Crystal record: Ti2AlB (P63/mmc)

This crystal was derived from Ti2AlC (P63/mmc) by replacing C by B.

How was it computed?
Structure relaxed by PBEsol in a DFT program. Relaxed separately: the machine-learned potential MACE-MPA-0 and r2SCAN.

Computing times, on virtual CPUs of a shared Intel Xeon (Granite Rapids) server
Method | k-points | One run
PBEsol | 14×14×3 | 27 s on 1 CPU
r2SCAN | 14×14×3 | 16 s on 1 CPU
MACE-MPA-0 | n/a | under 1 s on 1 CPU
One run is the wall time to compute the 8-atom cell from scratch, at fixed geometry with those k-points, plus any analysis of its bands, orbitals and charges, which differs between methods.

The resistivity is only the part that phonons cause in a perfect, ordered crystal, by the Boltzmann equation with harmonic phonons and no thermal expansion. In tests, half of 39 compounds measured 1.2 to 2 times PBEsol's, in part from their defects. A third measured more, carbides often several times as much, and a few somewhat less. The mean over directions is the inverse of the mean conductivity, and is near a polycrystal's value.

Where are the atoms?
data_Ti2AlB
_symmetry_space_group_name_H-M 'P63/mmc'
_symmetry_Int_Tables_number 194
_cell_length_a 3.12
_cell_length_b 3.12
_cell_length_c 13.973
_cell_angle_alpha 90
_cell_angle_beta 90
_cell_angle_gamma 120
loop_
_atom_site_label
_atom_site_fract_x
_atom_site_fract_y
_atom_site_fract_z
B1 0 0 0
Al1 0.6667 0.3333 0.25
Ti1 0.3333 0.6667 0.0865

What does the calculation predict?
Method | Formation energy (eV/atom) | Volume per atom (Å³) | Resistivity from phonons at 300 K (mean over directions), in μΩ cm | Bulk modulus (GPa)
PBEsol | −0.363 | 14.72 | 32.6 | 117
MACE-MPA-0 | −0.393 | 14.63 | n/a | 112
r2SCAN | −0.402 | 15.02 | 31.1 | 117

It has no band gap in PBEsol, and the states at the Fermi level are mainly Ti d.

What is known of its stability?
At 0 K, PBEsol finds no imaginary vibration in a supercell of 144 atoms.